Relaxed structures: MoReS3Se

Sheets with different numbers of (100) layers were taken from layered MoReS3Se, stacked as in the bulk. Indices refer to the conventional cell of the ordered crystal (Cm). Each sheet stands free in vacuum, and its atoms and in-plane lattice relaxed.

MoReS3Se (Cm), relaxed in rVV10:
{"group": "Cm", "cell": {"a": 12.791, "b": 3.226, "c": 5.607, "beta": 98.53}, "sites": [["Mo", "2a", 0.4972, 0.5, 0.0165], ["Re", "2a", 0.4965, 0, 0.4818], ["S", "2a", 0.1164, 0, 0.7054], ["S", "2a", 0.3699, 0, 0.1221], ["S", "2a", 0.3771, 0.5, 0.6257], ["Se", "2a", 0.1409, 0.5, 0.2146]]}

A sheet of MoReS3Se (Cm), 1 layer, relaxed in r2SCAN+D3(BJ):
6
Lattice="5.5567 0 0 0 3.1647 0 0 0 16.4286" pbc="T T F"
S 0.928 1.582 6.514
S 3.706 0 6.63
Mo 0.11 0 8.112
Re 2.662 1.582 8.111
S 3.709 0 9.583
Se 0.925 1.582 9.902

A sheet of MoReS3Se (Cm), 1 layer, relaxed in rVV10:
6
Lattice="5.621 0 0 0 3.1976 0 0 0 16.4286" pbc="T T F"
S 0.937 1.599 6.476
S 3.751 0 6.602
Mo 0.116 0 8.109
Re 2.686 1.599 8.108
S 3.754 0 9.607
Se 0.934 1.599 9.949

A sheet of MoReS3Se (Cm), 2 layers, relaxed in r2SCAN+D3(BJ):
12
Lattice="5.5408 0 0 0 3.1752 0 0 0 22.7574" pbc="T T F"
S 0.921 1.588 6.556
S 3.681 0 6.654
Mo 0.084 0 8.138
Re 2.668 1.588 8.136
S 3.682 0 9.625
Se 0.915 1.588 9.913
S 5.533 0 12.819
S 2.772 1.588 12.925
Re 1.729 0 14.407
Mo 4.725 1.588 14.417
S 2.766 1.588 15.881
Se 0 0 16.204

A sheet of MoReS3Se (Cm), 2 layers, relaxed in rVV10:
12
Lattice="5.6107 0 0 0 3.2159 0 0 0 22.7574" pbc="T T F"
S 0.932 1.608 6.494
S 3.73 0 6.595
Mo 0.088 0 8.103
Re 2.7 1.608 8.102
S 3.73 0 9.62
Se 0.925 1.608 9.925
S 5.601 0 12.816
S 2.808 1.608 12.927
Re 1.746 0 14.435
Mo 4.787 1.608 14.446
S 2.802 1.608 15.934
Se 5.609 0 16.279

A sheet of MoReS3Se (Cm), 3 layers, relaxed in r2SCAN+D3(BJ):
18
Lattice="5.5403 0 0 0 3.1761 0 0 0 29.0861" pbc="T T F"
S 0.919 1.588 6.579
S 3.68 0 6.68
Mo 0.086 0 8.162
Re 2.663 1.588 8.163
S 3.682 0 9.649
Se 0.912 1.588 9.939
S 5.53 0 12.858
S 2.761 1.588 12.948
Re 1.741 0 14.431
Mo 4.701 1.588 14.441
S 2.754 1.588 15.92
Se 5.533 0 16.213
S 4.596 1.588 19.125
S 1.836 0 19.232
Mo 3.788 0 20.722
Re 0.793 1.588 20.713
S 1.83 0 22.187
Se 4.603 1.588 22.509

A sheet of MoReS3Se (Cm), 3 layers, relaxed in rVV10:
18
Lattice="5.6115 0 0 0 3.2172 0 0 0 29.0861" pbc="T T F"
S 0.923 1.609 6.489
S 3.723 0 6.595
Mo 0.084 0 8.1
Re 2.688 1.609 8.102
S 3.725 0 9.616
Se 0.917 1.609 9.925
S 5.601 0 12.827
S 2.8 1.609 12.916
Re 1.765 0 14.427
Mo 4.764 1.609 14.44
S 2.793 1.609 15.945
Se 5.606 0 16.257
S 4.656 1.609 19.149
S 1.865 0 19.261
Mo 3.844 0 20.778
Re 0.802 1.609 20.768
S 1.859 0 22.266
Se 4.665 1.609 22.611
